Relaxed structures: NaTbS2

In NaTbS2, every S atom was replaced by O or Te. Each began in the structure of NaTbS2, and the atoms and the lattice relaxed within its symmetry.

NaTbS2 (R-3m), spin-polarized, relaxed in PBEsol (VASP):
{"group": "R-3m", "cell": {"a": 3.956, "c": 19.711}, "sites": [["Na", "3a", 0, 0, 0], ["S", "6c", 0, 0, 0.2426], ["Tb", "3b", 0, 0, 0.5]]}

NaTbS2 (R-3m), spin-polarized, relaxed in r2SCAN (VASP):
{"group": "R-3m", "cell": {"a": 3.984, "c": 19.826}, "sites": [["Na", "3a", 0, 0, 0], ["S", "6c", 0, 0, 0.2432], ["Tb", "3b", 0, 0, 0.5]]}

NaTbS2 (R-3m), spin-polarized, relaxed in rMS-RPBEl (VASP):
{"group": "R-3m", "cell": {"a": 4.025, "c": 20.37}, "sites": [["Na", "3a", 0, 0, 0], ["S", "6c", 0, 0, 0.2411], ["Tb", "3b", 0, 0, 0.5]]}

NaTbS2 (R-3m), spin-polarized, relaxed in PBE0-1/3 (VASP):
{"group": "R-3m", "cell": {"a": 3.991, "c": 19.898}, "sites": [["Na", "3a", 0, 0, 0], ["S", "6c", 0, 0, 0.2428], ["Tb", "3b", 0, 0, 0.5]]}

NaTbS2 (R-3m), spin-polarized, relaxed in HSE06 (VASP):
{"group": "R-3m", "cell": {"a": 3.998, "c": 19.924}, "sites": [["Na", "3a", 0, 0, 0], ["S", "6c", 0, 0, 0.2426], ["Tb", "3b", 0, 0, 0.5]]}

NaTbO2 (R-3m), spin-polarized, relaxed in r2SCAN (VASP):
{"group": "R-3m", "cell": {"a": 3.425, "c": 16.488}, "sites": [["Na", "3a", 0, 0, 0], ["O", "6c", 0, 0, 0.2385], ["Tb", "3b", 0, 0, 0.5]]}

NaTbO2 (R-3m), spin-polarized, relaxed in rMS-RPBEl (VASP):
{"group": "R-3m", "cell": {"a": 3.451, "c": 16.92}, "sites": [["Na", "3a", 0, 0, 0], ["O", "6c", 0, 0, 0.2369], ["Tb", "3b", 0, 0, 0.5]]}

NaTbO2 (R-3m), spin-polarized, relaxed in HSE06 (VASP):
{"group": "R-3m", "cell": {"a": 3.438, "c": 16.616}, "sites": [["Na", "3a", 0, 0, 0], ["O", "6c", 0, 0, 0.2376], ["Tb", "3b", 0, 0, 0.5]]}

NaTbTe2 (R-3m), spin-polarized, relaxed in r2SCAN (VASP):
{"group": "R-3m", "cell": {"a": 4.427, "c": 22.562}, "sites": [["Na", "3a", 0, 0, 0], ["Tb", "3b", 0, 0, 0.5], ["Te", "6c", 0, 0, 0.2449]]}

NaTbTe2 (R-3m), spin-polarized, relaxed in rMS-RPBEl (VASP):
{"group": "R-3m", "cell": {"a": 4.467, "c": 23.07}, "sites": [["Na", "3a", 0, 0, 0], ["Tb", "3b", 0, 0, 0.5], ["Te", "6c", 0, 0, 0.243]]}

NaTbTe2 (R-3m), spin-polarized, relaxed in PBE0-1/3 (VASP):
{"group": "R-3m", "cell": {"a": 4.427, "c": 22.537}, "sites": [["Na", "3a", 0, 0, 0], ["Tb", "3b", 0, 0, 0.5], ["Te", "6c", 0, 0, 0.2445]]}

NaTbTe2 (R-3m), spin-polarized, relaxed in HSE06 (VASP):
{"group": "R-3m", "cell": {"a": 4.438, "c": 22.542}, "sites": [["Na", "3a", 0, 0, 0], ["Tb", "3b", 0, 0, 0.5], ["Te", "6c", 0, 0, 0.2444]]}
